Relaxed structures: Ga3AlNP3

One point defect at a time was put into Ga3AlNP3: P vacancy (site 3 of 3); Ga vacancy (next to 1 Ga and 3 N). The perfect cell has 32 atoms. Its lattice was held, and the atoms relaxed.

Ga3AlNP3 (R3m), relaxed in r2SCAN (VASP):
{"group": "R3m", "cell": {"a": 3.706, "c": 37.037}, "sites": [["Al", "3a", 0, 0, 0.2872], ["Ga", "3a", 0, 0, 0.2196], ["Ga", "3a", 0, 0, 0.7119], ["Ga", "3a", 0, 0, 0.7782], ["N", "3a", 0, 0, 0.0272], ["P", "3a", 0, 0, 0.4689], ["P", "3a", 0, 0, 0.528], ["P", "3a", 0, 0, 0.9791]]}

Ga3AlNP3 (R3m), relaxed in PBEsol (VASP):
{"group": "R3m", "cell": {"a": 3.692, "c": 37.058}, "sites": [["Al", "3a", 0, 0, 0.7129], ["Ga", "3a", 0, 0, 0.2222], ["Ga", "3a", 0, 0, 0.2883], ["Ga", "3a", 0, 0, 0.7804], ["N", "3a", 0, 0, 0.9725], ["P", "3a", 0, 0, 0.0205], ["P", "3a", 0, 0, 0.472], ["P", "3a", 0, 0, 0.5311]]}

A neutral P vacancy (site 3 of 3) in Ga3AlNP3 (R3m), 32-atom cell, relaxed in r2SCAN (VASP):
{"group": "R3m", "cell": {"a": 7.411, "c": 37.037}, "sites": [["Al", "3a", 0, 0, 0.2889], ["Al", "9b", 0.0029, 0.5015, 0.2861], ["Ga", "3a", 0, 0, 0.2207], ["Ga", "3a", 0, 0, 0.7115], ["Ga", "3a", 0, 0, 0.7777], ["Ga", "9b", 0.0297, 0.5149, 0.7115], ["Ga", "9b", 0.1668, 0.3336, 0.111], ["Ga", "9b", 0.1673, 0.3346, 0.5521], ["N", "3a", 0, 0, 0.0281], ["N", "9b", 0.174, 0.348, 0.3609], ["P", "3a", 0, 0, 0.4682], ["P", "3a", 0, 0, 0.5276], ["P", "9b", 0.1667, 0.3334, 0.8022], ["P", "9b", 0.1674, 0.3348, 0.3141], ["P", "9b", 0.1677, 0.3354, 0.8613]]}

A neutral P vacancy (site 3 of 3) in Ga3AlNP3 (R3m), 32-atom cell, relaxed in PBEsol (VASP):
{"group": "R3m", "cell": {"a": 7.383, "c": 37.058}, "sites": [["Al", "3a", 0, 0, 0.7113], ["Al", "9b", 0.0182, 0.5091, 0.7124], ["Ga", "3a", 0, 0, 0.2226], ["Ga", "3a", 0, 0, 0.2888], ["Ga", "3a", 0, 0, 0.7792], ["Ga", "9b", 0.0008, 0.5004, 0.2229], ["Ga", "9b", 0.0023, 0.5011, 0.7802], ["Ga", "9b", 0.1797, 0.3594, 0.6228], ["N", "3a", 0, 0, 0.9741], ["N", "9b", 0.0121, 0.5061, 0.9724], ["P", "3a", 0, 0, 0.4716], ["P", "3a", 0, 0, 0.5312], ["P", "9b", 0.0003, 0.5002, 0.5312], ["P", "9b", 0.0016, 0.5008, 0.4721], ["P", "9b", 0.0033, 0.5017, 0.0196]]}

A neutral Ga vacancy (next to 1 Ga and 3 N) in Ga3AlNP3 (R3m), 32-atom cell, relaxed in r2SCAN (VASP):
{"group": "R3m", "cell": {"a": 7.411, "c": 37.037}, "sites": [["Al", "3a", 0, 0, 0.2834], ["Al", "9b", 0.167, 0.334, 0.6219], ["Ga", "3a", 0, 0, 0.2175], ["Ga", "3a", 0, 0, 0.7906], ["Ga", "9b", 0.0007, 0.5003, 0.2205], ["Ga", "9b", 0.1715, 0.343, 0.1091], ["Ga", "9b", 0.179, 0.3579, 0.0435], ["N", "3a", 0, 0, 0.0279], ["N", "9b", 0.0544, 0.5272, 0.0251], ["P", "3a", 0, 0, 0.4703], ["P", "3a", 0, 0, 0.529], ["P", "3a", 0, 0, 0.9807], ["P", "9b", 0.0021, 0.501, 0.5276], ["P", "9b", 0.0081, 0.504, 0.9804], ["P", "9b", 0.1732, 0.3464, 0.8014]]}

A neutral Ga vacancy (next to 1 Ga and 3 N) in Ga3AlNP3 (R3m), 32-atom cell, relaxed in PBEsol (VASP):
{"group": "R3m", "cell": {"a": 7.383, "c": 37.058}, "sites": [["Al", "3a", 0, 0, 0.717], ["Al", "9b", 0.0008, 0.5004, 0.7117], ["Ga", "3a", 0, 0, 0.2088], ["Ga", "3a", 0, 0, 0.7827], ["Ga", "9b", 0.0105, 0.5053, 0.2244], ["Ga", "9b", 0.0234, 0.5117, 0.2899], ["Ga", "9b", 0.1668, 0.3336, 0.1129], ["N", "3a", 0, 0, 0.9717], ["N", "9b", 0.1938, 0.3877, 0.308], ["P", "3a", 0, 0, 0.0191], ["P", "3a", 0, 0, 0.4708], ["P", "3a", 0, 0, 0.5296], ["P", "9b", 0.0145, 0.5073, 0.532], ["P", "9b", 0.1678, 0.3356, 0.8058], ["P", "9b", 0.1709, 0.3417, 0.3527]]}
